Crystal record: NiAg2Al4 (I4mm)

The starting structure is that of Al (Fm-3m), with 2/7 of the Al replaced by Ag and 1/7 of the Al replaced by Ni in one ordered arrangement.

How was it computed?
The geometry is from PBEsol (our DFT code, 420 eV cutoff) under symmetry constraints. Values from the machine-learned potential PET-OMat-S follow a separate relaxation.

Computing times, on virtual CPUs of a shared Intel Xeon server
Method | k-points | One run
PBEsol (our DFT code) | 12×12×12 | 2.1 min on 2 CPUs
r2SCAN (VASP) | 12×12×12 | not given
v2-sregTM (VASP) | 12×12×12 | not given
HSE06 (our DFT code) | 11×11×11 | 6.1 min on 16 CPUs
HSEsol (our DFT code) | 11×11×11 | 2.6 min on 16 CPUs
PET-OMat-S | n/a | under 1 s on 1 CPU
One run is the wall time to compute the 7-atom cell from scratch, at fixed geometry with those k-points, plus any analysis of its bands, orbitals and charges, which differs between methods.

The properties listed below are for a state with no moment on Ni. The density of states is a broadened average over interpolated bands, and can be 20% or more from the value at the Fermi level itself.

What does the calculation predict?
Method | Formation energy (eV/atom) | Volume per atom (Å³) | Density of states at E_F (states/eV per atom) | Highest phonon at Γ (cm⁻¹)
PBEsol | −0.196 | 14.97 | 0.40 | 301
PET-OMat-S | −0.182 | 15.46 | n/a | 299

It has no band gap in PBEsol. It has none in HSE06 or HSEsol either.

What is known of its stability?
At 0 K, PBEsol finds it unstable against strain.

Where are the atoms?
The crystal is tetragonal (I4mm). Its primitive cell in POSCAR format:
NiAg2Al4
1.0
0 -2.8231 0
-2.8231 0 0
1.4115 -1.4115 -13.146
Al Ni Ag
4 1 2
Direct
0.993 0.007 0.0139
0.4119 0.5881 0.1762
0.2992 0.7008 0.4016
0.1469 0.8531 0.7061
0.8545 0.1455 0.2909
0.7226 0.2774 0.5547
0.5718 0.4282 0.8565